Zn4CdSeTe4 (P4mm)

Zn4CdSeTe4 was built from Pb4SnSeTe4 (P4mm; itself made from PbTe by substitution) by replacing Pb by Zn, then replacing Sn by Cd.

Structure relaxed by PBE in the program GPAW. Relaxed separately: the machine-learned potential PET-MAD-S 1.6.

Computing times, on virtual CPUs of a shared server
Method | k-points | One run
PBE (GPAW) | 8×8×2 | 2.8 min on 4 CPUs
PET-MAD-S 1.6 | n/a | under 1 s on 1 CPU
One run is the wall time to compute the 10-atom cell from scratch, at fixed geometry with those k-points, plus any analysis of its bands, orbitals and charges, which differs between methods.

An atom moved by 1.2 Å as the cell relaxed, so its bonds may not be those that it was built with. A machine-learned potential finds that this structure, once disturbed, distorts and gains at least 332 meV per atom. The density of states is a broadened average over interpolated bands, and can be 20% or more from the value at the Fermi level itself.

The crystal is tetragonal (P4mm). Its primitive cell in extended XYZ format, in Å:
10
Lattice="3.9838 0 0 0 3.9838 0 0 0 19.734" pbc="T T T"
Se 1.992 1.992 9.826
Cd 0 0 14.304
Te 1.992 1.992 3.921
Te 1.992 1.992 7.015
Te 1.992 1.992 13.927
Te 1.992 1.992 19.364
Zn 0 0 19.341
Zn 0 0 4.112
Zn 0 0 6.991
Zn 0 0 9.735

Formation energy (eV/atom): PBE gives 0.004, PET-MAD-S 1.6 gives −0.031
Volume per atom (Å³): PBE gives 31.32, PET-MAD-S 1.6 gives 28.18
Density of states at E_F (states/eV per atom): PBE gives 0.35

It has no band gap in PBE. Local-orbital PBE in the program SIESTA has no result, as its relaxation didn't settle in 14 steps.

At 0 K, PET-MAD-S 1.6 finds it unstable, with imaginary vibration at the zone centre (down to 49i cm⁻¹).